Fe2PtPd3Ni2 (Pmmm)

The starting structure is that of Ni3Fe (Pm-3m), with 1/2 of the Ni replaced by Pd and 1/6 of the Ni replaced by Pt in one ordered arrangement.

Method
VASP relaxed the cell in r2SCAN, with PBE PAW potentials (Fe, Ni, Pd, Pt), a 450 eV cutoff, Gaussian smearing of 0.1 eV. A copy was also relaxed with PBEsol (VASP) and the machine-learned potential PET-OMat-S.

Computing times, on virtual CPUs of a shared Intel Xeon server
Method | k-points | One run
r2SCAN (VASP) | 11×11×5 | not given
r2SCAN (GPAW) | 11×11×5 | 27 min on 8 CPUs
PBEsol (VASP) | 11×11×5 | not given
MS-B86bl (VASP) | 11×11×5 | not given
PET-OMat-S | n/a | under 1 s on 1 CPU
PBEsol+DMFT (w2dynamics) | 10×10×4 | not given
One run is the wall time to compute the 8-atom cell from scratch, at fixed geometry with those k-points, plus any analysis of its bands, orbitals and charges, which differs between methods. DMFT's k-points and times are for primitive cells, which can have fewer atoms, and one run covers its bands and all the iterations of its loop.

The density of states is a broadened average over interpolated bands, and can be 20% or more from the value at the Fermi level itself. The spins were started parallel, and another order may lie lower.

Structure
The crystal is orthorhombic, Pmmm (No. 47), with a = 3.719 Å, b = 3.761 Å, c = 7.644 Å. Its sites are Fe 2q (0, 0, 0.250); Ni 1b (1/2, 0, 0), 1g (0, 1/2, 1/2); Pd 1e (0, 1/2, 0), 2t (1/2, 1/2, 0.249); Pt 1d (1/2, 0, 1/2).

Properties
Property | Method and value
Formation energy (eV/atom) | r2SCAN gives −0.155, PBEsol gives −0.080, PET-OMat-S gives −0.105
Spin moment per atom (μB) | r2SCAN gives 1.21, PBEsol gives 1.14
Volume per atom (Å³) | r2SCAN gives 13.37, PBEsol gives 13.00, PET-OMat-S gives 13.55
Bulk modulus (GPa) | PET-OMat-S gives 142
Density of states at E_F (states/eV per atom) | r2SCAN gives 0.65, PBEsol gives 0.89

It has no band gap in r2SCAN, and the states at the Fermi level are mainly Ni d, Pd d and Fe d. Dynamical mean-field theory (PBEsol+DMFT in w2dynamics; U = 6.6 eV and J = 0.82 eV on Fe d; U = 8.5 eV and J = 0.93 eV on Ni d; U = 5.1 eV and J = 0.7 eV on Pd d) describes the paramagnet at 600 K. Such results depend on U and J. The paramagnet is a bad metal, in which d electrons of Fe scatter too strongly to form quasiparticles, so it has no mass enhancement. It has unscreened d moments of up to 2.9 μB.

Stability
At 0 K, PET-OMat-S finds no imaginary vibration in a supercell of 32 atoms.